Relaxed structures: ZrRuFeSn

In ZrRuFeSn, a fraction x of the Ru atoms was replaced by Os. Every composition used one cell of 16 atoms with 4 of these sites, and the atoms and the lattice relaxed.

ZrRuFeSn (P-43m), relaxed in HSE06:
{"group": "P-43m", "cell": {"a": 6.306}, "sites": [["Fe", "1b", 0.5, 0.5, 0.5], ["Fe", "3c", 0, 0.5, 0.5], ["Ru", "1a", 0, 0, 0], ["Ru", "3d", 0, 0, 0.5], ["Sn", "4e", 0.2531, 0.2531, 0.7469], ["Zr", "4e", 0.2543, 0.2543, 0.2543]]}

ZrRuFeSn (P-43m), relaxed in r2SCAN+rVV10:
{"group": "P-43m", "cell": {"a": 6.308}, "sites": [["Fe", "1b", 0.5, 0.5, 0.5], ["Fe", "3c", 0, 0.5, 0.5], ["Ru", "1a", 0, 0, 0], ["Ru", "3d", 0, 0, 0.5], ["Sn", "4e", 0.2542, 0.2542, 0.7458], ["Zr", "4e", 0.2539, 0.2539, 0.2539]]}

ZrRuFeSn (P-43m), relaxed in HISS:
{"group": "P-43m", "cell": {"a": 6.288}, "sites": [["Fe", "1b", 0.5, 0.5, 0.5], ["Fe", "3c", 0, 0.5, 0.5], ["Ru", "1a", 0, 0, 0], ["Ru", "3d", 0, 0, 0.5], ["Sn", "4e", 0.2524, 0.2524, 0.7476], ["Zr", "4e", 0.2547, 0.2547, 0.2547]]}

Zr4OsRu3Fe4Sn4 (P-43m), relaxed in PBEsol:
{"group": "P-43m", "cell": {"a": 6.293}, "sites": [["Fe", "1b", 0.5, 0.5, 0.5], ["Fe", "3c", 0, 0.5, 0.5], ["Os", "1a", 0, 0, 0], ["Ru", "3d", 0, 0, 0.5], ["Sn", "4e", 0.2553, 0.2553, 0.7447], ["Zr", "4e", 0.2543, 0.2543, 0.2543]]}

Zr4OsRu3Fe4Sn4 (P-43m), relaxed in r2SCAN:
{"group": "P-43m", "cell": {"a": 6.332}, "sites": [["Fe", "1b", 0.5, 0.5, 0.5], ["Fe", "3c", 0, 0.5, 0.5], ["Os", "1a", 0, 0, 0], ["Ru", "3d", 0, 0, 0.5], ["Sn", "4e", 0.2547, 0.2547, 0.7453], ["Zr", "4e", 0.2541, 0.2541, 0.2541]]}

Zr4OsRu3Fe4Sn4 (P-43m), relaxed in r2SCAN+rVV10:
{"group": "P-43m", "cell": {"a": 6.313}, "sites": [["Fe", "1b", 0.5, 0.5, 0.5], ["Fe", "3c", 0, 0.5, 0.5], ["Os", "1a", 0, 0, 0], ["Ru", "3d", 0, 0, 0.5], ["Sn", "4e", 0.2547, 0.2547, 0.7453], ["Zr", "4e", 0.2543, 0.2543, 0.2543]]}

Zr4OsRu3Fe4Sn4 (P-43m), relaxed in HISS:
{"group": "P-43m", "cell": {"a": 6.293}, "sites": [["Fe", "1b", 0.5, 0.5, 0.5], ["Fe", "3c", 0, 0.5, 0.5], ["Os", "1a", 0, 0, 0], ["Ru", "3d", 0, 0, 0.5], ["Sn", "4e", 0.2527, 0.2527, 0.7473], ["Zr", "4e", 0.2551, 0.2551, 0.2551]]}

Zr2RuOsFe2Sn2 (P-42m), relaxed in PBEsol:
{"group": "P-42m", "cell": {"a": 6.301, "c": 6.303}, "sites": [["Fe", "1a", 0, 0, 0], ["Fe", "1c", 0, 0, 0.5], ["Fe", "2e", 0, 0.5, 0], ["Os", "2f", 0, 0.5, 0.5], ["Ru", "1b", 0.5, 0.5, 0.5], ["Ru", "1d", 0.5, 0.5, 0], ["Sn", "4n", 0.2454, 0.2454, 0.7559], ["Zr", "4n", 0.246, 0.246, 0.245]]}

Zr2RuOsFe2Sn2 (P-42m), relaxed in r2SCAN:
{"group": "P-42m", "cell": {"a": 6.34, "c": 6.341}, "sites": [["Fe", "1a", 0, 0, 0], ["Fe", "1c", 0, 0, 0.5], ["Fe", "2e", 0, 0.5, 0], ["Os", "2f", 0, 0.5, 0.5], ["Ru", "1b", 0.5, 0.5, 0.5], ["Ru", "1d", 0.5, 0.5, 0], ["Sn", "4n", 0.2459, 0.2459, 0.7553], ["Zr", "4n", 0.2462, 0.2462, 0.2453]]}

Zr2RuOsFe2Sn2 (P-42m), relaxed in r2SCAN+rVV10:
{"group": "P-42m", "cell": {"a": 6.322, "c": 6.323}, "sites": [["Fe", "1a", 0, 0, 0], ["Fe", "1c", 0, 0, 0.5], ["Fe", "2e", 0, 0.5, 0], ["Os", "2f", 0, 0.5, 0.5], ["Ru", "1b", 0.5, 0.5, 0.5], ["Ru", "1d", 0.5, 0.5, 0], ["Sn", "4n", 0.246, 0.246, 0.7552], ["Zr", "4n", 0.2461, 0.2461, 0.2451]]}

Zr2RuOsFe2Sn2 (P-42m), relaxed in HISS:
{"group": "P-42m", "cell": {"a": 6.303, "c": 6.305}, "sites": [["Fe", "1a", 0, 0, 0], ["Fe", "1c", 0, 0, 0.5], ["Fe", "2e", 0, 0.5, 0], ["Os", "2f", 0, 0.5, 0.5], ["Ru", "1b", 0.5, 0.5, 0.5], ["Ru", "1d", 0.5, 0.5, 0], ["Sn", "4n", 0.2478, 0.2478, 0.7532], ["Zr", "4n", 0.2454, 0.2454, 0.2442]]}

Zr4RuOs3Fe4Sn4 (P-43m), relaxed in PBEsol:
{"group": "P-43m", "cell": {"a": 6.309}, "sites": [["Fe", "1b", 0.5, 0.5, 0.5], ["Fe", "3c", 0, 0.5, 0.5], ["Os", "3d", 0, 0, 0.5], ["Ru", "1a", 0, 0, 0], ["Sn", "4e", 0.2552, 0.2552, 0.7448], ["Zr", "4e", 0.2545, 0.2545, 0.2545]]}

Zr4RuOs3Fe4Sn4 (P-43m), relaxed in r2SCAN:
{"group": "P-43m", "cell": {"a": 6.348}, "sites": [["Fe", "1b", 0.5, 0.5, 0.5], ["Fe", "3c", 0, 0.5, 0.5], ["Os", "3d", 0, 0, 0.5], ["Ru", "1a", 0, 0, 0], ["Sn", "4e", 0.2546, 0.2546, 0.7454], ["Zr", "4e", 0.2543, 0.2543, 0.2543]]}

Zr4RuOs3Fe4Sn4 (P-43m), relaxed in r2SCAN+rVV10:
{"group": "P-43m", "cell": {"a": 6.329}, "sites": [["Fe", "1b", 0.5, 0.5, 0.5], ["Fe", "3c", 0, 0.5, 0.5], ["Os", "3d", 0, 0, 0.5], ["Ru", "1a", 0, 0, 0], ["Sn", "4e", 0.2546, 0.2546, 0.7454], ["Zr", "4e", 0.2545, 0.2545, 0.2545]]}

Zr4RuOs3Fe4Sn4 (P-43m), relaxed in HISS:
{"group": "P-43m", "cell": {"a": 6.312}, "sites": [["Fe", "1b", 0.5, 0.5, 0.5], ["Fe", "3c", 0, 0.5, 0.5], ["Os", "3d", 0, 0, 0.5], ["Ru", "1a", 0, 0, 0], ["Sn", "4e", 0.2526, 0.2526, 0.7474], ["Zr", "4e", 0.2552, 0.2552, 0.2552]]}

ZrOsFeSn (P-43m), relaxed in PBEsol:
{"group": "P-43m", "cell": {"a": 6.313}, "sites": [["Fe", "1b", 0.5, 0.5, 0.5], ["Fe", "3c", 0, 0.5, 0.5], ["Os", "1a", 0, 0, 0], ["Os", "3d", 0, 0, 0.5], ["Sn", "4e", 0.256, 0.256, 0.744], ["Zr", "4e", 0.2547, 0.2547, 0.2547]]}

ZrOsFeSn (P-43m), relaxed in r2SCAN:
{"group": "P-43m", "cell": {"a": 6.351}, "sites": [["Fe", "1b", 0.5, 0.5, 0.5], ["Fe", "3c", 0, 0.5, 0.5], ["Os", "1a", 0, 0, 0], ["Os", "3d", 0, 0, 0.5], ["Sn", "4e", 0.2553, 0.2553, 0.7447], ["Zr", "4e", 0.2544, 0.2544, 0.2544]]}

ZrOsFeSn (P-43m), relaxed in r2SCAN+rVV10:
{"group": "P-43m", "cell": {"a": 6.332}, "sites": [["Fe", "1b", 0.5, 0.5, 0.5], ["Fe", "3c", 0, 0.5, 0.5], ["Os", "1a", 0, 0, 0], ["Os", "3d", 0, 0, 0.5], ["Sn", "4e", 0.2552, 0.2552, 0.7448], ["Zr", "4e", 0.2546, 0.2546, 0.2546]]}

ZrOsFeSn (P-43m), relaxed in HISS:
{"group": "P-43m", "cell": {"a": 6.315}, "sites": [["Fe", "1b", 0.5, 0.5, 0.5], ["Fe", "3c", 0, 0.5, 0.5], ["Os", "1a", 0, 0, 0], ["Os", "3d", 0, 0, 0.5], ["Sn", "4e", 0.2531, 0.2531, 0.7469], ["Zr", "4e", 0.2555, 0.2555, 0.2555]]}
